Relaxed structures from a DFT study of S on O's site in La2O3 (P-3m1)

They can include metastable forms and reference structures, such as a clean host or a free molecule. Learned potentials proposed many of the starting structures, and made any amorphous part.

A periodic cell (La24O35S, charge +6), relaxed in r2SCAN:
60
Lattice="7.8705 0 -6.1266 -3.9353 6.8161 -6.1266 3.9353 6.8161 6.1266" pbc="T T T"
O 2.628 7.956 -9.612
O 5.133 7.961 -9.624
S 3.879 7.463 -8.856
O 5.867 5.76 -7.882
La 3.909 4.437 -7.602
O 3.91 8.413 -7.624
O 2.025 5.835 -7.238
La 6.329 7.916 -7.107
La 1.49 8.085 -7.052
O 5.896 10.384 -6.142
O 7.843 13.561 -6.126
O 5.795 3.228 -6.033
O -0.514 7.105 -5.903
La 7.88 2.388 -5.343
La 5.925 12.444 -4.86
La -2.041 5.61 -4.682
O 5.807 7.81 -4.697
La 3.859 2.28 -4.634
La 6.029 5.476 -4.575
La 1.916 5.56 -4.65
La 7.923 9.136 -4.555
La 3.969 9.239 -4.576
La -0.146 9.126 -4.461
O 1.986 7.949 -4.449
O 3.962 4.613 -4.082
O -0.076 4.574 -3.959
O 7.927 4.242 -3.943
O 7.792 11.386 -3.837
O 4.136 11.454 -3.79
O 3.909 2.285 -2.262
O 2.016 5.706 -2.275
O 9.806 5.62 -2.195
O 6.032 5.686 -2.239
O 0.065 9.016 -2.165
O 7.742 9.027 -2.249
O 4.019 9.062 -2.217
O 2.048 12.429 -2.156
O -0.06 2.306 -2.012
La 1.924 1.076 -1.623
La 7.911 4.413 -1.583
La 3.978 4.604 -1.557
La 0.056 4.651 -1.614
La 9.724 7.875 -1.62
La 2.099 7.878 -1.493
La 0.048 11.378 -1.543
La 5.89 7.882 -1.35
La 3.953 11.308 -1.443
O 5.976 3.529 -0.068
O 0.297 6.725 -0.066
O 3.933 6.794 -0.115
O 2.045 3.4 0.057
O 8 6.851 0.104
O 5.93 9.992 0.129
O 1.942 10.306 0.111
La 2.012 5.633 1.497
La 5.992 5.62 1.544
La 3.918 9.07 1.566
O 5.852 7.872 2.137
O 3.995 4.529 2.189
O 1.956 7.938 2.155

A periodic cell (La24O35S, charge +5, atomic moments summing to 0.8 μB), relaxed in r2SCAN:
60
Lattice="7.8705 0 -6.1266 -3.9353 6.8161 -6.1266 3.9353 6.8161 6.1266" pbc="T T T"
O 5.175 8.301 -9.596
S 3.941 7.425 -9.241
O 5.895 5.862 -8.443
O 1.897 5.786 -8.299
La 3.914 4.594 -7.671
La 1.725 7.905 -7.19
La 6.044 7.867 -7.108
O 2.16 10.123 -6.305
O 5.741 10.227 -6.188
O 2.127 3.432 -6.069
O 5.82 3.512 -6.118
O 3.91 6.873 -6.13
O -0.219 6.985 -6.073
O 7.856 0.089 -6.035
La 7.86 2.577 -5.416
La -2.031 5.585 -4.79
La 3.902 2.34 -4.693
La 5.846 12.415 -4.657
La 2.044 5.632 -4.581
La 5.946 5.609 -4.495
La 3.898 9.098 -4.545
La 7.93 9.098 -4.55
La -0.161 9.023 -4.427
O -0.01 4.577 -4.085
O 5.923 7.938 -4.037
O 1.88 7.966 -4
O 7.819 11.33 -3.992
O 7.905 4.379 -3.942
O 3.971 4.535 -3.895
O 3.92 11.356 -3.927
O 6.616 1.419 -3.513
O 4.032 2.187 -2.291
O 9.878 5.646 -2.24
O 2.004 5.661 -2.194
O 7.887 9.105 -2.174
O 1.938 12.49 -2.185
O -0.004 2.355 -2.069
O 5.971 5.696 -2.102
O -0.099 8.989 -2.079
O 3.937 9.086 -2.101
La 2.014 1.129 -1.662
La -0.057 4.713 -1.746
La 9.811 7.888 -1.608
La 3.982 4.5 -1.494
La 7.918 4.561 -1.515
La 1.997 7.905 -1.491
La 5.917 7.969 -1.518
La 0.003 11.322 -1.542
La 3.91 11.364 -1.537
O 2.109 3.316 0.046
O -0.007 6.713 -0.034
O 3.916 6.761 0.003
O 8.079 6.788 0.032
O 1.927 10.301 0.049
La 2.031 5.643 1.472
La 5.895 5.666 1.482
La 3.937 9.076 1.456
O 1.996 7.927 2.129
O 5.91 7.955 2.066
O 3.993 4.434 2.15

A periodic cell (La24O35S, charge +3, atomic moments summing to 0.8 μB), relaxed in r2SCAN:
60
Lattice="7.8705 0 -6.1266 -3.9353 6.8161 -6.1266 3.9353 6.8161 6.1266" pbc="T T T"
O 2.01 5.632 -8.403
O 5.918 5.552 -8.354
O 3.984 9.093 -8.287
La 5.896 7.866 -7.686
La 2.062 7.939 -7.631
La 3.931 4.606 -7.402
O 3.969 6.78 -6.164
O 5.922 10.042 -6.151
O 2.002 3.403 -6.125
O 5.719 3.528 -6.051
O 0.015 6.606 -6.067
O 7.875 6.842 -6.07
O 1.997 10.181 -6.141
S 7.873 13.539 -6.075
O 7.867 12.055 -5.217
La 7.849 9.026 -4.785
La 0.021 9.049 -4.685
La 3.947 9.034 -4.659
La 7.885 2.394 -4.574
La -1.618 5.56 -4.563
La 5.602 12.609 -4.601
La 3.939 2.322 -4.539
La 1.976 5.594 -4.518
La 5.914 5.688 -4.535
O -1.979 7.869 -4.054
O 1.982 7.879 -4.008
O 5.949 7.945 -3.969
O 3.845 11.314 -4.008
O 5.916 1.188 -3.913
O 3.939 4.577 -3.862
O 7.896 4.593 -3.887
O 0.11 4.225 -3.724
O 7.821 9.37 -2.425
O 0.001 8.957 -2.254
O 3.961 9.033 -2.194
O 1.969 12.428 -2.196
O 4.012 2.265 -2.089
O 1.922 5.636 -2.112
O 5.949 5.711 -2.083
O 9.883 5.703 -2.072
La 1.988 7.887 -1.579
La 5.955 8.005 -1.589
La 9.609 8.041 -1.572
La 0.021 11.162 -1.616
La 3.95 11.297 -1.567
La 2.156 1.05 -1.529
La 7.88 4.514 -1.459
La 0.045 4.451 -1.363
La 3.962 4.551 -1.438
O -0.002 1.886 -1.122
O 3.938 6.803 0.045
O 7.893 6.981 0.01
O 2.094 10.126 -0.016
O 2.038 3.56 0.078
La 3.953 8.98 1.279
La 1.994 5.697 1.544
La 5.821 5.676 1.507
O 3.939 4.478 2.144
O 2.002 8.013 2.208
O 5.862 7.968 2.253

A periodic cell (La48O71S), relaxed in r2SCAN:
120
Lattice="-11.8058 -6.8161 0 0 -13.6322 0 -7.8705 0 12.2532" pbc="T T T"
O -11.803 -13.632 0.002
O -7.869 -13.632 0.007
O -9.835 -10.216 0
O -5.901 -10.223 0.001
O -1.964 -10.23 0.006
S -11.804 -6.816 0.001
O -7.875 -6.813 0.004
O -5.9 -3.407 0.002
O -1.96 -3.406 0.004
La -5.923 -14.78 1.518
La -9.836 -14.743 1.517
La -7.847 -11.371 1.517
La -3.907 -11.375 1.518
La -11.804 -11.333 1.519
La -5.88 -7.961 1.505
La -1.967 -7.93 1.508
La -7.894 -4.558 1.52
La -3.951 -4.555 1.506
La -11.808 -18.087 1.624
La -9.762 -7.995 1.628
La -2.042 -1.183 1.623
O -7.885 -15.908 2.173
O -11.803 -15.837 2.211
O -9.831 -12.479 2.172
O -5.888 -12.508 2.171
O -7.811 -9.121 2.211
O -3.92 -9.096 2.16
O -5.912 -5.686 2.159
O -1.966 -5.666 2.161
O -3.992 -2.304 2.211
O -1.966 -12.501 2.253
O -11.802 -9.089 2.254
O -9.839 -5.676 2.253
O -11.811 -18.132 4.026
O -13.782 -14.756 3.953
O -9.832 -14.753 3.976
O -5.917 -14.771 3.976
O -11.804 -11.366 3.977
O -7.857 -11.371 3.975
O -3.937 -11.357 3.976
O -13.806 -7.981 4.025
O -9.796 -7.968 4.027
O -5.884 -7.947 3.951
O -3.937 -4.558 3.951
O -7.864 -4.541 3.976
La -7.88 -15.906 4.624
La -13.779 -12.495 4.614
La -9.833 -12.484 4.623
La -5.892 -12.503 4.624
La -3.928 -9.083 4.613
La -5.897 -5.686 4.612
La -13.776 -19.318 4.651
La -11.814 -15.858 4.661
La -11.798 -9.09 4.652
La -7.824 -9.102 4.659
La -9.838 -5.673 4.65
La -3.969 -2.302 4.66
O -13.795 -17.019 6.141
O -15.738 -13.631 6.129
O -11.835 -13.641 6.115
O -7.868 -13.632 6.136
O -13.778 -10.256 6.142
O -9.836 -10.225 6.127
O -5.892 -10.192 6.113
O -15.739 -6.816 6.128
O -11.803 -6.816 6.12
O -7.836 -6.805 6.14
O -9.835 -3.408 6.128
O -5.877 -3.431 6.115
La -15.703 -18.146 7.598
La -13.773 -14.761 7.643
La -9.832 -14.776 7.606
La -15.743 -11.367 7.643
La -7.874 -11.358 7.605
La -11.848 -11.346 7.598
La -9.837 -7.964 7.631
La -5.892 -7.953 7.642
La -13.78 -7.946 7.633
La -7.859 -4.591 7.597
La -11.791 -4.541 7.633
La -5.895 -1.131 7.604
O -9.876 -12.481 8.231
O -5.866 -12.468 8.231
O -7.86 -2.316 8.23
O -15.734 -15.889 8.304
O -11.807 -15.907 8.279
O -13.786 -12.501 8.305
O -15.734 -9.091 8.28
O -11.813 -9.076 8.281
O -7.867 -9.083 8.278
O -13.754 -5.678 8.281
O -9.84 -5.696 8.281
O -5.889 -5.692 8.305
O -15.68 -18.144 10.045
O -9.832 -14.772 10.003
O -7.873 -11.36 10.003
O -11.86 -11.326 10.046
O -17.705 -7.947 10.002
O -7.869 -4.611 10.046
O -17.705 -14.781 10.095
O -13.759 -14.761 10.096
O -15.751 -11.353 10.096
O -9.84 -7.969 10.083
O -13.782 -7.94 10.084
O -11.786 -4.54 10.084
La -17.63 -19.264 10.633
La -9.915 -12.455 10.633
La -7.864 -2.362 10.633
La -11.778 -15.889 10.735
La -15.764 -9.073 10.736
La -11.824 -9.076 10.74
La -7.867 -9.116 10.735
La -13.75 -5.668 10.739
La -9.835 -5.704 10.739
La -15.721 -15.893 10.75
La -17.705 -12.517 10.751
La -13.79 -12.486 10.751
O -11.802 -6.816 12.249
O -17.711 -17.042 12.251
O -11.797 -13.635 12.25

A periodic cell (La48O71S, charge +2), relaxed in r2SCAN:
120
Lattice="-11.8058 -6.8161 0 0 -13.6322 0 -7.8705 0 12.2532" pbc="T T T"
O -11.803 -13.64 0.018
O -7.858 -13.62 0.012
O -5.921 -10.199 0.021
La -9.828 -14.743 1.504
La -5.932 -14.745 1.532
La -11.849 -11.389 1.54
La -7.832 -11.375 1.522
La -5.894 -7.955 1.514
La -1.988 -7.915 1.51
La -7.949 -4.595 1.482
La -3.971 -4.572 1.539
La -11.854 -18.044 1.604
La -3.957 -11.351 1.569
La -9.758 -8.077 1.627
La -2.066 -1.189 1.64
O -7.875 -15.938 2.131
O -9.958 -5.762 2.077
O -11.81 -15.829 2.183
O -9.831 -12.467 2.153
O -5.893 -12.486 2.223
O -1.991 -12.506 2.217
O -11.833 -9.111 2.218
O -7.817 -9.127 2.224
O -3.93 -9.08 2.177
O -5.948 -5.673 2.153
O -2.004 -5.677 2.199
O -3.996 -2.3 2.2
O -13.783 -14.752 3.946
O -7.955 -4.585 3.902
O -11.815 -18.132 3.968
O -5.927 -14.762 3.978
O -9.812 -14.748 3.968
O -11.825 -11.381 3.976
O -7.855 -11.368 3.982
O -3.912 -11.334 4.03
O -13.819 -7.979 4.037
O -9.81 -8.003 4.008
O -5.896 -7.937 3.97
O -3.98 -4.548 3.988
La -11.821 -15.857 4.617
La -7.87 -15.95 4.56
La -13.817 -12.496 4.647
La -9.835 -12.459 4.582
La -3.927 -9.041 4.637
La -9.893 -5.72 4.626
La -5.954 -5.681 4.612
La -13.758 -19.325 4.655
La -5.884 -12.491 4.663
La -11.826 -9.11 4.653
La -7.82 -9.112 4.68
La -3.99 -2.29 4.674
O -9.858 -16.993 6.139
O -11.787 -13.688 6.146
O -15.72 -13.638 6.121
O -3.944 -13.627 6.137
O -13.764 -10.269 6.14
O -5.905 -10.193 6.132
O -11.79 -6.792 6.061
O -7.88 -6.77 6.126
O -5.997 -3.398 6.117
O -13.652 -16.949 6.218
O -7.879 -13.631 6.181
O -9.842 -10.299 6.167
La -9.794 -14.743 7.396
La -15.693 -18.138 7.595
La -15.729 -11.379 7.642
La -7.889 -11.358 7.644
La -11.829 -11.341 7.612
La -5.866 -7.955 7.631
La -13.789 -7.926 7.612
La -9.836 -7.941 7.638
La -7.872 -4.577 7.608
La -5.928 -1.135 7.634
La -13.695 -14.771 7.691
La -11.77 -4.456 7.68
O -15.697 -15.884 8.294
O -13.768 -12.51 8.303
O -5.866 -12.465 8.254
O -15.749 -9.092 8.253
O -11.814 -9.053 8.255
O -7.865 -9.07 8.274
O -13.733 -5.65 8.261
O -9.86 -5.67 8.288
O -5.883 -5.689 8.279
O -9.878 -12.581 8.395
O -7.966 -2.264 8.387
O -11.578 -15.77 8.526
O -15.68 -18.142 10.041
O -11.895 -11.252 10.043
O -7.859 -11.321 10.043
O -17.68 -7.947 10.028
O -13.79 -7.915 10.046
O -7.835 -4.671 10.042
O -17.675 -14.783 10.077
O -13.742 -14.781 10.11
O -15.744 -11.352 10.083
O -9.84 -7.958 10.081
O -11.808 -4.503 10.097
La -17.604 -19.251 10.623
La -15.704 -15.893 10.745
La -17.657 -12.551 10.74
La -9.952 -12.184 10.733
La -15.716 -9.073 10.722
La -7.843 -9.053 10.731
La -11.846 -9.001 10.728
La -13.744 -5.658 10.729
La -9.851 -5.683 10.749
La -7.669 -2.521 10.726
La -13.781 -12.49 10.758
La -11.844 -15.922 10.888
O -9.215 -14.401 11.378
O -17.699 -17.037 12.248
O -13.689 -16.996 12.176
S -7.936 -13.673 12.218
O -11.932 -13.583 12.245
O -17.712 -10.207 12.208
O -9.839 -10.228 12.228
O -15.732 -6.814 12.239
O -11.822 -6.814 12.245
O -9.847 -3.538 12.231

A periodic cell (La48O71S, charge -2), relaxed in r2SCAN:
120
Lattice="-11.8058 -6.8161 0 0 -13.6322 0 -7.8705 0 12.2532" pbc="T T T"
O -9.838 -17.05 0.016
O -7.866 -13.635 0.004
O -3.928 -13.627 0.007
O -9.82 -10.229 0.021
O -5.904 -10.225 0.001
O -3.944 -6.814 -0.001
O -0.001 -6.817 0.002
O -5.905 -3.408 0.001
S -0.001 0 0.002
La -9.837 -14.763 1.529
La -5.915 -14.771 1.521
La -7.863 -11.371 1.518
La -3.912 -11.379 1.524
La -11.799 -11.331 1.521
La -5.883 -7.957 1.508
La -1.977 -7.924 1.503
La -7.904 -4.552 1.533
La -3.952 -4.556 1.502
La -11.782 -18.086 1.642
La -9.755 -8.003 1.626
La -2.048 -1.179 1.626
O -7.861 -15.902 2.167
O -11.835 -15.822 2.202
O -9.844 -12.495 2.171
O -5.904 -12.493 2.17
O -1.961 -12.494 2.244
O -11.812 -9.081 2.242
O -7.799 -9.127 2.213
O -3.933 -9.1 2.158
O -5.918 -5.677 2.151
O -1.963 -5.665 2.152
O -4.005 -2.315 2.203
O -9.855 -5.708 2.252
O -11.836 -18.16 4.047
O -13.78 -14.753 3.955
O -5.928 -14.782 3.989
O -9.841 -14.724 3.983
O -11.811 -11.371 3.974
O -7.851 -11.37 3.979
O -3.951 -11.343 3.979
O -13.794 -7.985 4.029
O -9.802 -7.964 4.032
O -5.887 -7.957 3.954
O -7.833 -4.552 3.986
O -3.939 -4.552 3.951
La -13.797 -19.321 4.647
La -7.904 -15.914 4.618
La -13.783 -12.492 4.608
La -9.836 -12.479 4.627
La -5.899 -12.511 4.62
La -11.801 -9.094 4.645
La -3.928 -9.08 4.613
La -5.898 -5.691 4.614
La -3.974 -2.301 4.65
La -11.813 -15.868 4.652
La -7.832 -9.102 4.657
La -9.837 -5.666 4.65
O -13.812 -17.012 6.135
O -11.843 -13.637 6.115
O -7.872 -13.621 6.129
O -13.781 -10.26 6.136
O -9.84 -10.225 6.128
O -5.899 -10.189 6.12
O -11.809 -6.827 6.126
O -7.838 -6.812 6.141
O -3.937 -6.816 6.128
O -9.84 -3.409 6.128
O -5.868 -3.436 6.119
O -3.937 -0.001 6.127
La -15.706 -18.148 7.605
La -13.783 -14.757 7.642
La -9.843 -14.784 7.609
La -15.752 -11.369 7.642
La -7.881 -11.356 7.612
La -11.849 -11.348 7.6
La -9.845 -7.971 7.63
La -5.898 -7.956 7.648
La -13.781 -7.938 7.636
La -7.869 -4.581 7.606
La -11.775 -4.534 7.64
La -5.883 -1.127 7.608
O -9.879 -12.486 8.224
O -5.886 -12.463 8.225
O -7.842 -2.288 8.208
O -15.742 -15.897 8.305
O -11.849 -15.896 8.27
O -13.794 -12.492 8.302
O -15.73 -9.107 8.275
O -11.83 -9.08 8.276
O -7.869 -9.079 8.282
O -13.753 -5.666 8.267
O -9.839 -5.727 8.272
O -5.901 -5.696 8.3
O -9.825 -14.737 10.006
O -7.867 -11.367 10.014
O -11.881 -11.321 10.044
O -17.719 -7.955 10.011
O -15.676 -18.133 10.052
O -17.718 -14.785 10.103
O -13.762 -14.772 10.105
O -15.747 -11.348 10.098
O -13.777 -7.956 10.086
O -9.836 -7.953 10.085
O -7.843 -4.628 10.055
O -11.822 -4.549 10.09
La -17.632 -19.272 10.629
La -9.924 -12.445 10.631
La -7.899 -2.363 10.613
La -11.774 -15.898 10.722
La -13.796 -12.492 10.748
La -15.769 -9.069 10.732
La -11.817 -9.077 10.737
La -7.882 -9.117 10.736
La -13.766 -5.678 10.734
La -9.842 -5.684 10.726
La -15.728 -15.892 10.753
La -17.701 -12.526 10.753
O -9.859 -10.219 12.237
O -9.843 -3.399 12.242
O -15.752 -6.821 12.25

A periodic cell (La48O71S, charge -1, atomic moments summing to 0.5 μB), relaxed in r2SCAN:
120
Lattice="-11.8058 -6.8161 0 0 -13.6322 0 -7.8705 0 12.2532" pbc="T T T"
O -9.836 -17.041 0.001
O -7.87 -13.632 0.005
O -3.935 -13.635 0.002
O -9.836 -10.225 0
O -5.902 -10.224 0
O -1.969 -10.223 0.001
O 0.001 -6.815 0
O -5.902 -3.408 0
S 0.001 0 0
La -5.918 -14.777 1.518
La -9.834 -14.748 1.518
La -7.852 -11.37 1.518
La -3.905 -11.372 1.52
La -11.805 -11.332 1.521
La -5.88 -7.958 1.505
La -1.969 -7.933 1.505
La -7.892 -4.561 1.521
La -3.948 -4.556 1.505
La -11.803 -18.088 1.623
La -9.758 -7.996 1.623
La -2.042 -1.181 1.622
O -7.88 -15.911 2.169
O -11.809 -15.834 2.206
O -9.84 -12.487 2.169
O -5.894 -12.5 2.168
O -1.968 -12.499 2.249
O -11.808 -9.086 2.247
O -7.808 -9.12 2.205
O -3.929 -9.095 2.159
O -9.845 -5.682 2.249
O -5.913 -5.682 2.159
O -1.966 -5.67 2.159
O -3.997 -2.309 2.206
O -11.815 -18.139 4.026
O -13.78 -14.756 3.954
O -5.919 -14.777 3.978
O -9.834 -14.748 3.978
O -11.809 -11.371 3.978
O -7.851 -11.371 3.978
O -3.94 -11.349 3.978
O -13.796 -7.98 4.025
O -9.799 -7.959 4.024
O -5.887 -7.949 3.954
O -3.938 -4.557 3.954
O -7.857 -4.543 3.978
La -13.786 -19.317 4.647
La -7.887 -15.908 4.621
La -13.784 -12.496 4.613
La -9.836 -12.482 4.622
La -5.894 -12.505 4.621
La -11.798 -9.094 4.646
La -3.932 -9.08 4.613
La -9.84 -5.669 4.648
La -5.9 -5.687 4.612
La -11.817 -15.862 4.656
La -7.832 -9.101 4.654
La -3.968 -2.301 4.655
O -13.796 -17.02 6.136
O -11.833 -13.643 6.117
O -7.869 -13.632 6.13
O -13.778 -10.253 6.137
O -9.837 -10.223 6.126
O -5.898 -10.194 6.116
O -11.806 -6.816 6.122
O -7.842 -6.806 6.137
O -3.935 -6.816 6.126
O -9.838 -3.407 6.127
O -5.879 -3.426 6.117
O -3.935 0 6.127
La -15.707 -18.148 7.598
La -13.775 -14.76 7.641
La -9.834 -14.778 7.606
La -15.742 -11.367 7.64
La -7.877 -11.353 7.607
La -11.842 -11.346 7.598
La -9.839 -7.966 7.632
La -5.89 -7.952 7.64
La -13.78 -7.941 7.632
La -7.857 -4.586 7.597
La -11.787 -4.54 7.632
La -5.89 -1.13 7.607
O -9.876 -12.489 8.229
O -5.879 -12.467 8.228
O -7.859 -2.309 8.228
O -15.736 -15.892 8.299
O -11.818 -15.905 8.275
O -13.788 -12.497 8.298
O -15.735 -9.097 8.276
O -11.823 -9.076 8.275
O -7.866 -9.077 8.276
O -13.755 -5.671 8.274
O -9.839 -5.7 8.275
O -5.894 -5.692 8.299
O -15.677 -18.138 10.046
O -9.83 -14.767 10.005
O -7.867 -11.362 10.007
O -11.866 -11.326 10.047
O -17.706 -7.949 10.005
O -7.865 -4.614 10.047
O -17.709 -14.778 10.094
O -13.761 -14.766 10.095
O -15.746 -11.352 10.094
O -9.834 -7.961 10.084
O -13.781 -7.948 10.085
O -11.794 -4.536 10.084
La -17.633 -19.266 10.632
La -9.917 -12.453 10.63
La -7.872 -2.36 10.631
La -15.727 -15.891 10.748
La -11.782 -15.887 10.733
La -17.705 -12.516 10.748
La -13.794 -12.489 10.747
La -15.769 -9.076 10.734
La -11.823 -9.076 10.734
La -7.87 -9.116 10.734
La -13.755 -5.671 10.735
La -9.841 -5.699 10.735
O -11.805 -6.816 12.248
O -15.739 -6.811 12.251
O -9.836 -3.409 12.251

A periodic cell (La48O71S, charge +1, atomic moments summing to 0.8 μB), relaxed in r2SCAN:
120
Lattice="-11.8058 -6.8161 0 0 -13.6322 0 -7.8705 0 12.2532" pbc="T T T"
O -7.869 -13.63 0.009
O -3.927 -13.639 0.012
O -5.904 -10.223 0.001
O -1.948 -10.245 0.012
S -11.805 -6.816 0.001
O 0 -6.816 0.001
O -5.902 -3.407 0.001
O -1.968 -3.408 0.007
La -5.929 -14.782 1.522
La -9.834 -14.74 1.516
La -7.841 -11.389 1.522
La -3.918 -11.371 1.529
La -11.821 -11.344 1.526
La -5.883 -7.962 1.507
La -1.974 -7.921 1.51
La -7.898 -4.562 1.498
La -3.963 -4.556 1.508
La -11.85 -18.053 1.612
La -9.755 -8.046 1.615
La -2.061 -1.19 1.624
O -7.89 -15.919 2.168
O -11.807 -15.829 2.209
O -9.836 -12.472 2.169
O -5.887 -12.51 2.179
O -1.971 -12.508 2.246
O -11.811 -9.089 2.245
O -7.811 -9.134 2.208
O -3.922 -9.091 2.161
O -9.891 -5.707 2.184
O -5.924 -5.688 2.156
O -1.98 -5.665 2.167
O -3.999 -2.306 2.216
O -7.905 -4.566 3.945
O -11.814 -18.131 4.001
O -13.782 -14.755 3.957
O -5.929 -14.773 3.982
O -9.83 -14.749 3.971
O -11.814 -11.364 3.979
O -7.857 -11.379 3.982
O -3.93 -11.353 3.983
O -13.812 -7.98 4.022
O -9.797 -7.976 4.003
O -5.89 -7.949 3.954
O -3.953 -4.561 3.956
La -13.778 -19.318 4.649
La -7.892 -15.918 4.615
La -13.795 -12.494 4.617
La -9.84 -12.484 4.622
La -5.887 -12.505 4.626
La -11.805 -9.095 4.647
La -3.928 -9.073 4.616
La -9.862 -5.689 4.634
La -5.914 -5.69 4.605
La -11.81 -15.854 4.663
La -7.825 -9.109 4.663
La -3.978 -2.304 4.662
O -13.769 -17.013 6.15
O -11.817 -13.642 6.124
O -13.782 -10.25 6.137
O -9.839 -10.225 6.129
O -5.894 -10.197 6.119
O -15.741 -6.814 6.128
O -11.798 -6.809 6.101
O -7.86 -6.803 6.133
O -3.936 -6.815 6.129
O -9.838 -3.407 6.128
O -5.909 -3.435 6.106
O -7.88 -13.637 6.157
La -15.699 -18.141 7.595
La -13.764 -14.757 7.649
La -9.815 -14.758 7.622
La -15.75 -11.372 7.64
La -7.872 -11.352 7.609
La -11.852 -11.338 7.596
La -9.837 -7.963 7.635
La -5.883 -7.953 7.639
La -13.791 -7.943 7.63
La -7.868 -4.592 7.593
La -11.785 -4.527 7.641
La -5.899 -1.128 7.605
O -5.865 -12.466 8.234
O -15.724 -15.885 8.301
O -11.772 -15.881 8.311
O -13.788 -12.497 8.303
O -9.88 -12.472 8.255
O -15.747 -9.093 8.273
O -11.82 -9.068 8.275
O -7.863 -9.083 8.277
O -13.748 -5.673 8.275
O -9.846 -5.697 8.286
O -5.896 -5.692 8.3
O -7.863 -2.315 8.255
O -15.678 -18.141 10.042
O -7.866 -11.359 10.012
O -17.707 -7.938 10.008
O -7.87 -4.617 10.049
O -17.696 -14.781 10.09
O -13.754 -14.758 10.099
O -9.786 -14.739 10.073
O -15.756 -11.356 10.095
O -11.865 -11.314 10.051
O -9.842 -7.974 10.087
O -13.79 -7.936 10.077
O -11.787 -4.529 10.088
La -17.616 -19.256 10.631
La -9.921 -12.401 10.642
La -7.826 -2.394 10.644
La -15.714 -15.89 10.749
La -17.704 -12.527 10.748
La -13.796 -12.484 10.749
La -15.76 -9.076 10.726
La -11.837 -9.059 10.735
La -7.857 -9.104 10.729
La -13.747 -5.664 10.734
La -9.843 -5.707 10.742
La -11.78 -15.885 10.758
O -17.727 -10.199 12.245
O -15.75 -6.814 12.248
O -11.809 -6.817 12.246
O -17.714 -17.039 12.251

A periodic cell (La24O35S, charge +4, net moment 2 μB), relaxed in HSE06:
60
Lattice="7.8705 0 -6.1266 -3.9353 6.8161 -6.1266 3.9353 6.8161 6.1266" pbc="T T T"
S 3.878 6.851 -11.942
O 5.937 5.652 -8.364
O 1.859 5.66 -8.347
O 3.852 9.141 -8.286
La 3.892 4.685 -7.686
La 5.806 7.918 -7.687
La 1.974 7.91 -7.635
O 3.908 6.799 -6.269
O 5.952 3.483 -6.212
O 5.842 10.22 -6.201
O -0.021 6.829 -6.103
La 3.909 2.293 -4.711
La 7.852 9.043 -4.688
La -1.721 5.63 -4.565
La 2.019 5.619 -4.645
La 5.968 5.717 -4.605
La -0.065 9.04 -4.65
La 3.9 9.014 -4.624
La 5.598 12.356 -4.592
La 7.939 2.596 -4.488
O 7.853 11.543 -4.266
O 6.041 1.079 -4.24
O -2.11 7.926 -4.064
O 0.088 4.423 -3.975
O 3.994 4.529 -4.04
O 1.95 7.92 -4.046
O 5.903 7.951 -4.022
O 3.725 11.277 -3.944
O 8.047 4.766 -3.693
O 4.022 2.219 -2.308
O -0.049 8.905 -2.252
O 7.786 9.294 -2.325
O 2.001 5.633 -2.212
O 5.85 5.706 -2.195
O 3.934 9.036 -2.207
O 0.037 2.189 -2.144
O 1.882 12.474 -2.063
La 2.094 1.14 -1.618
La 3.969 4.5 -1.61
La 1.98 7.882 -1.617
La 5.912 7.976 -1.552
La 0.039 4.501 -1.548
La 9.689 8.304 -1.527
La 0.112 11.032 -1.464
La 3.878 11.276 -1.498
La 7.686 4.553 -1.347
O 10.734 6.235 -0.712
O 7.875 6.837 -0.189
O 5.819 3.471 -0.081
O 1.94 10.073 -0.114
O 1.933 3.478 0.033
O 0.029 6.767 0.04
O 5.961 10.175 0
O 3.9 6.783 0.084
La 1.978 5.739 1.255
La 3.951 8.966 1.522
La 5.698 5.628 1.59
O 5.949 7.895 2.138
O 3.756 4.52 2.328
O 1.913 7.892 2.269

A periodic cell (La24O35S, charge +3, net moment 1 μB), relaxed in HSE06:
60
Lattice="7.8705 0 -6.1266 -3.9353 6.8161 -6.1266 3.9353 6.8161 6.1266" pbc="T T T"
O 5.915 5.644 -8.327
O 1.865 5.662 -8.275
O 3.879 9.153 -8.27
La 3.871 4.635 -7.669
La 1.974 7.935 -7.662
La 5.8 7.913 -7.662
O 6.023 3.427 -6.168
O 3.933 6.827 -6.242
O -0.035 6.881 -6.168
O 5.903 10.14 -6.195
S 7.815 0.054 -6.111
La 3.945 2.262 -4.703
La 1.994 5.634 -4.679
La -0.092 9.007 -4.686
La 5.973 5.713 -4.608
La 3.904 9.034 -4.61
La 7.827 9.066 -4.621
La 7.871 2.536 -4.49
La -1.887 5.577 -4.539
La 5.72 12.379 -4.515
O 5.985 1.078 -4.082
O 3.989 4.534 -4.072
O -2.148 7.892 -4.121
O 1.945 7.931 -4.058
O 0.039 4.478 -4.023
O 5.883 7.943 -3.979
O 7.819 11.386 -4.005
O 3.793 11.306 -3.927
O 8.062 4.743 -3.708
O 4.01 2.272 -2.298
O 2.003 5.649 -2.251
O -0.064 8.88 -2.294
O 0.047 2.259 -2.247
O 5.878 5.689 -2.208
O 3.903 9.051 -2.183
O 7.783 9.193 -2.203
O 1.866 12.494 -2.097
La 2.106 1.194 -1.645
La 0.047 4.528 -1.576
La 3.974 4.533 -1.62
La 1.965 7.881 -1.624
La 9.745 8.31 -1.553
La 5.884 7.954 -1.516
La 0.103 11.009 -1.515
La 3.865 11.313 -1.48
La 7.726 4.567 -1.345
O 10.609 6.162 -0.838
O 5.868 3.507 -0.086
O 7.812 6.788 -0.095
O 1.874 10.12 -0.104
O 1.943 3.48 -0.025
O 0.031 6.724 0.006
O 3.911 6.766 0.037
O 5.883 10.183 -0.005
La 1.986 5.721 1.256
La 3.961 9.009 1.491
La 5.756 5.634 1.57
O 5.953 7.916 2.124
O 1.93 7.892 2.244
O 3.779 4.5 2.277
